Relaxed structures: LaVO4

In LaVO4, one V atom in 4 was replaced by Nb, Hf or W. All runs used one cell of 24 atoms, in which the atoms and the lattice relaxed.

LaVO4 (P21/c), relaxed in GAM (VASP):
{"group": "P2_1/c", "cell": {"a": 6.827, "b": 7.375, "c": 8.51, "beta": 125.69}, "sites": [["La", "4e", 0.1812, 0.1532, 0.2773], ["O", "4e", 0.1164, 0.6574, 0.6143], ["O", "4e", 0.1752, 0.0034, 0.7517], ["O", "4e", 0.3462, 0.5986, 0.0243], ["O", "4e", 0.3957, 0.215, 0.1159], ["V", "4e", 0.3121, 0.6609, 0.2]]}

LaVO4 (P21/c), relaxed in r2SCAN+rVV10 (our DFT code):
{"group": "P2_1/c", "cell": {"a": 6.7, "b": 7.259, "c": 8.369, "beta": 125.85}, "sites": [["La", "4e", 0.1726, 0.1573, 0.2771], ["O", "4e", 0.1109, 0.6552, 0.614], ["O", "4e", 0.184, 0.0014, 0.7558], ["O", "4e", 0.341, 0.6073, 0.0161], ["O", "4e", 0.3882, 0.2219, 0.1181], ["V", "4e", 0.3151, 0.6659, 0.1991]]}

Nb substituting for V in LaVO4 (P21/c), 1 in 4, relaxed in HSE06 (our DFT code):
24
Lattice="-6.7928 -0.0334 -0.1257 -1.9569 0.0738 -6.8644 -0.0363 -7.3174 0.0891" pbc="T T T"
O -6.511 -2.882 -6.67
O -8.561 -0.998 -6.304
O -6.68 -5.675 -6.038
La -4.337 -2.481 -5.414
Nb -7.691 -2.34 -5.39
O -4.402 0.037 -5.246
O -2.152 -3.638 -5.045
La -2.191 -6.116 -4.897
V -5.61 -6.092 -4.78
O -4.676 -4.805 -4.177
O -6.326 -2.023 -4.174
O -6.699 -6.585 -3.602
O -2.105 -0.985 -3.537
O -2.248 -5.278 -2.575
O -4.136 -2.545 -2.567
V -3.162 -1.227 -2.202
La -6.575 -1.107 -1.972
O -4.331 -7.29 -1.829
O -6.817 -3.645 -1.792
La -4.498 -4.795 -1.48
V -1.156 -4.838 -1.34
O -2.116 -1.515 -0.915
O -6.984 -6.126 -0.844
O -2.263 -4.407 -0.148

Nb substituting for V in LaVO4 (P21/c), 1 in 4, relaxed in PBEsol (our DFT code):
24
Lattice="-6.7387 -0.0374 -0.135 -1.9513 0.0671 -6.8224 -0.0403 -7.2754 0.083" pbc="T T T"
O -6.458 -2.85 -6.659
O -1.804 -0.963 -6.151
O -6.673 -5.631 -6.018
La -4.286 -2.463 -5.397
Nb -7.635 -2.32 -5.354
O -4.368 0.029 -5.226
O -2.139 -3.635 -4.998
La -2.204 -6.079 -4.88
V -5.585 -6.047 -4.758
O -4.632 -4.759 -4.154
O -6.24 -1.995 -4.156
O -6.68 -6.537 -3.565
O -2.058 -1.002 -3.541
O -2.279 -5.276 -2.57
O -4.122 -2.549 -2.562
V -3.13 -1.23 -2.198
La -6.503 -1.12 -1.961
O -4.31 -7.243 -1.825
O -6.766 -3.624 -1.817
La -4.493 -4.777 -1.483
V -1.159 -4.832 -1.344
O -2.079 -1.525 -0.9
O -6.9 -6.111 -0.85
O -2.261 -4.411 -0.127

Nb substituting for V in LaVO4 (P21/c), 1 in 4, relaxed in r2SCAN (our DFT code):
24
Lattice="-6.8043 -0.0377 -0.118 -1.9524 0.0618 -6.8585 -0.0408 -7.3219 0.0775" pbc="T T T"
O -6.515 -2.875 -6.694
O -1.796 -0.979 -6.172
O -6.709 -5.676 -6.042
La -4.314 -2.484 -5.407
Nb -7.688 -2.351 -5.385
O -4.409 0.029 -5.241
O -2.136 -3.657 -5.03
La -2.211 -6.121 -4.907
V -5.626 -6.093 -4.78
O -4.674 -4.803 -4.178
O -6.311 -2.018 -4.172
O -6.715 -6.576 -3.581
O -2.084 -0.992 -3.533
O -2.279 -5.305 -2.578
O -4.135 -2.566 -2.587
V -3.157 -1.241 -2.198
La -6.576 -1.124 -1.959
O -4.342 -7.303 -1.829
O -6.838 -3.652 -1.806
La -4.528 -4.811 -1.494
V -1.168 -4.856 -1.347
O -2.107 -1.539 -0.9
O -6.984 -6.146 -0.842
O -2.268 -4.434 -0.128

Nb substituting for V in LaVO4 (P21/c), 1 in 4, relaxed in GAM (VASP):
24
Lattice="-6.9216 -0.0106 -0.0598 -1.9263 0.0491 -6.9276 -0.0123 -7.4031 0.056" pbc="T T T"
O -6.519 -2.962 -6.76
O -8.626 -1.045 -6.268
O -6.717 -5.753 -6.109
Nb -7.713 -2.446 -5.493
La -4.319 -2.536 -5.391
O -4.427 0.027 -5.246
O -2.089 -3.721 -5.115
La -2.128 -6.228 -4.969
V -5.641 -6.17 -4.83
O -4.725 -4.84 -4.217
O -6.451 -2.057 -4.199
O -6.753 -6.654 -3.632
O -2.144 -0.85 -3.435
O -2.253 -5.309 -2.623
O -4.139 -2.582 -2.635
V -3.231 -1.216 -2.145
La -6.77 -1.087 -1.955
O -4.435 -7.385 -1.778
O -6.902 -3.661 -1.744
La -4.532 -4.845 -1.534
V -1.156 -4.88 -1.356
O -2.158 -1.542 -0.85
O -7.146 -6.211 -0.809
O -2.268 -4.434 -0.143

Nb substituting for V in LaVO4 (P21/c), 1 in 4, relaxed in r2SCAN+rVV10 (our DFT code):
24
Lattice="-6.7802 -0.0419 -0.1119 -1.9398 0.0533 -6.8238 -0.0454 -7.2897 0.0697" pbc="T T T"
O -6.49 -2.854 -6.677
O -1.806 -0.984 -6.138
O -6.7 -5.651 -6.016
La -4.281 -2.475 -5.381
Nb -7.651 -2.349 -5.35
O -4.44 -7.266 -5.147
O -2.118 -3.653 -4.994
La -2.216 -6.097 -4.893
V -5.613 -6.066 -4.759
O -4.658 -4.778 -4.158
O -6.268 -2.01 -4.149
O -6.696 -6.543 -3.554
O -2.058 -0.996 -3.515
O -2.29 -5.297 -2.568
O -4.111 -2.566 -2.584
V -3.136 -1.244 -2.185
La -6.54 -1.132 -1.939
O -4.326 -7.277 -1.82
O -6.825 -3.642 -1.81
La -4.529 -4.798 -1.495
V -1.173 -4.845 -1.347
O -2.089 -1.544 -0.887
O -6.953 -6.129 -0.838
O -2.263 -4.434 -0.117

Hf substituting for V in LaVO4 (P21/c), 1 in 4, spin-polarized, relaxed in HSE06 (our DFT code):
24
Lattice="-6.8668 -0.0974 -0.1745 -2.0256 0.0772 -6.9255 -0.104 -7.313 0.113" pbc="T T T"
O -6.713 -3.062 -6.711
O -8.434 -0.973 -6.484
O -6.828 -5.516 -6.094
La -4.493 -2.54 -5.494
O -4.591 -7.268 -5.301
Hf -7.97 -2.33 -5.196
O -2.415 -3.668 -5.114
La -2.306 -6.053 -5.025
V -5.764 -6.107 -4.862
O -6.313 -2.152 -4.164
O -4.835 -4.878 -4.146
O -6.857 -6.718 -3.755
O -2.229 -1.063 -3.625
O -2.307 -5.311 -2.636
O -4.212 -2.568 -2.383
V -3.206 -1.247 -2.19
La -6.578 -1.177 -1.984
O -7.007 -3.688 -1.889
O -4.429 -7.302 -1.839
La -4.622 -4.871 -1.555
V -1.239 -4.841 -1.389
O -7.083 -6.16 -0.948
O -2.137 -1.47 -0.927
O -2.362 -4.447 -0.196

Hf substituting for V in LaVO4 (P21/c), 1 in 4, spin-polarized, relaxed in PBEsol (our DFT code):
24
Lattice="-6.8023 -0.0627 -0.1806 -2.0142 0.1026 -6.9014 -0.0671 -7.2592 0.1294" pbc="T T T"
O -6.564 -2.879 -6.696
O -8.504 -0.907 -6.452
O -6.796 -5.471 -6.043
La -4.411 -2.449 -5.539
O -4.518 -7.185 -5.278
Hf -7.842 -2.294 -5.265
O -2.366 -3.651 -5.116
La -2.301 -6.016 -4.971
V -5.713 -6.036 -4.812
O -4.81 -4.786 -4.086
O -6.231 -2.093 -4.133
O -6.811 -6.7 -3.71
O -2.204 -1.033 -3.651
O -2.269 -5.231 -2.629
O -4.192 -2.521 -2.418
V -3.156 -1.206 -2.206
La -6.475 -1.141 -1.954
O -6.889 -3.597 -1.851
O -4.336 -7.188 -1.806
La -4.562 -4.752 -1.465
V -1.193 -4.806 -1.364
O -6.941 -6.086 -0.95
O -2.062 -1.465 -0.941
O -2.327 -4.46 -0.145

Hf substituting for V in LaVO4 (P21/c), 1 in 4, spin-polarized, relaxed in r2SCAN (our DFT code):
24
Lattice="-6.8714 -0.1031 -0.1671 -2.0195 0.0744 -6.921 -0.1103 -7.309 0.112" pbc="T T T"
O -6.711 -3.015 -6.722
O -8.443 -0.98 -6.471
O -6.855 -5.501 -6.081
La -4.486 -2.533 -5.49
O -4.6 -7.273 -5.3
Hf -7.951 -2.359 -5.206
O -2.405 -3.68 -5.104
La -2.331 -6.055 -5.01
V -5.774 -6.099 -4.851
O -4.828 -4.867 -4.138
O -6.312 -2.163 -4.15
O -6.868 -6.708 -3.725
O -2.201 -1.055 -3.631
O -2.332 -5.323 -2.629
O -4.2 -2.581 -2.431
V -3.193 -1.251 -2.198
La -6.578 -1.191 -1.98
O -7.016 -3.693 -1.882
O -4.435 -7.299 -1.833
La -4.649 -4.858 -1.541
V -1.251 -4.851 -1.38
O -7.081 -6.173 -0.931
O -2.12 -1.488 -0.919
O -2.377 -4.472 -0.167

Hf substituting for V in LaVO4 (P21/c), 1 in 4, spin-polarized, relaxed in GAM (VASP):
24
Lattice="-6.9853 -0.079 -0.1806 -2.0654 0.1319 -7.0153 -0.0864 -7.3814 0.1658" pbc="T T T"
O -6.837 -3.018 -6.738
O -8.564 -0.893 -6.558
O -6.948 -5.535 -6.126
La -4.632 -2.546 -5.517
O -4.591 0.067 -5.496
Hf -8.118 -2.304 -5.3
O -2.467 -3.645 -5.187
La -2.359 -6.054 -5.058
V -5.855 -6.137 -4.867
O -4.907 -4.884 -4.156
O -6.496 -2.159 -4.182
O -6.93 -6.768 -3.735
O -2.309 -1.029 -3.72
O -2.285 -5.3 -2.676
O -4.285 -2.549 -2.423
V -3.24 -1.214 -2.232
La -6.657 -1.174 -1.978
O -4.449 -7.308 -1.794
O -7.06 -3.705 -1.843
La -4.649 -4.848 -1.505
V -1.228 -4.87 -1.374
O -2.131 -1.469 -0.978
O -7.238 -6.221 -0.906
O -2.399 -4.46 -0.19

Hf substituting for V in LaVO4 (P21/c), 1 in 4, spin-polarized, relaxed in r2SCAN+rVV10 (our DFT code):
24
Lattice="-6.8469 -0.1076 -0.1533 -1.9991 0.0616 -6.8828 -0.1151 -7.2757 0.0999" pbc="T T T"
O -6.672 -3.01 -6.693
O -8.408 -0.991 -6.419
O -6.84 -5.475 -6.054
La -4.442 -2.526 -5.456
O -4.583 -7.247 -5.281
Hf -7.899 -2.369 -5.163
O -2.381 -3.679 -5.065
La -2.329 -6.041 -4.992
V -5.754 -6.071 -4.831
O -4.806 -4.84 -4.127
O -6.26 -2.149 -4.118
O -6.843 -6.669 -3.695
O -2.166 -1.052 -3.601
O -2.35 -5.33 -2.615
O -4.162 -2.59 -2.43
V -3.17 -1.254 -2.179
La -6.555 -1.193 -1.958
O -7.009 -3.682 -1.892
O -4.428 -7.28 -1.822
La -4.653 -4.848 -1.542
V -1.261 -4.84 -1.383
O -7.051 -6.152 -0.921
O -2.103 -1.487 -0.896
O -2.371 -4.467 -0.156

W substituting for V in LaVO4 (P21/c), 1 in 4, spin-polarized, relaxed in HSE06 (our DFT code):
24
Lattice="-6.8024 -0.0334 -0.2196 -2.0563 0.0022 -6.8719 -0.0343 -7.2905 0.0126" pbc="T T T"
O -6.712 -2.87 -6.698
O -8.59 -1.039 -6.433
O -6.774 -5.688 -6.148
La -4.441 -2.504 -5.517
W -7.842 -2.315 -5.414
O -4.487 -0.028 -5.298
O -2.18 -3.65 -5.092
La -2.26 -6.194 -4.914
V -5.679 -6.111 -4.914
O -4.711 -4.848 -4.304
O -6.44 -2.103 -4.294
O -6.768 -6.619 -3.744
O -2.076 -1.19 -3.739
O -4.29 -2.529 -2.697
O -2.261 -5.295 -2.645
V -3.178 -1.255 -2.231
La -6.509 -1.139 -2.061
O -4.404 -7.239 -1.96
O -6.839 -3.68 -1.94
La -4.531 -4.797 -1.63
V -1.184 -4.846 -1.383
O -2.023 -1.493 -0.956
O -7.033 -6.108 -0.931
O -2.308 -4.354 -0.225

W substituting for V in LaVO4 (P21/c), 1 in 4, spin-polarized, relaxed in PBEsol (our DFT code):
24
Lattice="-6.7322 -0.0457 -0.1768 -1.993 0.0011 -6.8442 -0.0473 -7.2362 0.0155" pbc="T T T"
O -6.582 -2.912 -6.637
O -8.534 -1.066 -6.373
O -6.684 -5.699 -6.115
La -4.337 -2.489 -5.522
W -7.708 -2.306 -5.333
O -4.348 -0.025 -5.205
O -2.132 -3.653 -5.057
La -2.207 -6.126 -4.91
V -5.594 -6.063 -4.842
O -4.652 -4.754 -4.272
O -6.253 -1.981 -4.277
O -6.722 -6.525 -3.657
O -1.984 -1.255 -3.629
O -2.302 -5.315 -2.633
O -4.223 -2.538 -2.599
V -3.145 -1.249 -2.237
O -6.792 -3.637 -1.962
La -6.469 -1.139 -2.024
O -4.377 -7.197 -1.949
La -4.52 -4.788 -1.564
V -1.181 -4.828 -1.411
O -6.908 -6.078 -0.902
O -2.055 -1.441 -0.911
O -2.293 -4.348 -0.222

W substituting for V in LaVO4 (P21/c), 1 in 4, spin-polarized, relaxed in r2SCAN (our DFT code):
24
Lattice="-6.8099 -0.0376 -0.1972 -2.0361 -0.0227 -6.8645 -0.0381 -7.2889 -0.0126" pbc="T T T"
O -6.708 -2.91 -6.705
O -8.631 -1.089 -6.404
O -6.767 -5.728 -6.162
La -4.395 -2.514 -5.52
W -7.815 -2.343 -5.397
O -4.448 -0.035 -5.246
O -2.139 -3.691 -5.067
La -2.242 -6.207 -4.928
V -5.666 -6.115 -4.908
O -4.705 -4.827 -4.314
O -6.385 -2.061 -4.314
O -6.774 -6.588 -3.718
O -2.016 -1.241 -3.691
O -4.271 -2.551 -2.706
O -2.3 -5.353 -2.647
V -3.182 -1.26 -2.237
La -6.542 -1.153 -2.053
O -4.433 -7.262 -1.96
O -6.872 -3.679 -1.983
La -4.562 -4.817 -1.638
V -1.197 -4.863 -1.409
O -7.017 -6.112 -0.922
O -2.045 -1.468 -0.929
O -2.309 -4.362 -0.23

W substituting for V in LaVO4 (P21/c), 1 in 4, spin-polarized, relaxed in r2SCAN+rVV10 (our DFT code):
24
Lattice="-6.7889 -0.0401 -0.1883 -2.022 -0.035 -6.8261 -0.0404 -7.2566 -0.0249" pbc="T T T"
O -6.679 -2.899 -6.687
O -1.833 -1.065 -6.171
O -6.751 -5.709 -6.138
La -4.356 -2.51 -5.484
W -7.775 -2.348 -5.363
O -4.431 -0.044 -5.21
O -2.114 -3.696 -5.031
La -2.24 -6.189 -4.915
V -5.65 -6.091 -4.886
O -4.686 -4.805 -4.292
O -6.343 -2.051 -4.292
O -6.758 -6.552 -3.691
O -1.988 -1.246 -3.661
O -4.245 -2.55 -2.708
O -2.309 -5.35 -2.638
V -3.168 -1.256 -2.22
O -4.425 -7.236 -1.95
O -6.861 -3.666 -1.993
La -6.524 -1.158 -2.035
La -4.56 -4.799 -1.639
V -1.199 -4.85 -1.413
O -6.988 -6.093 -0.918
O -2.034 -1.461 -0.912
O -2.301 -4.355 -0.225
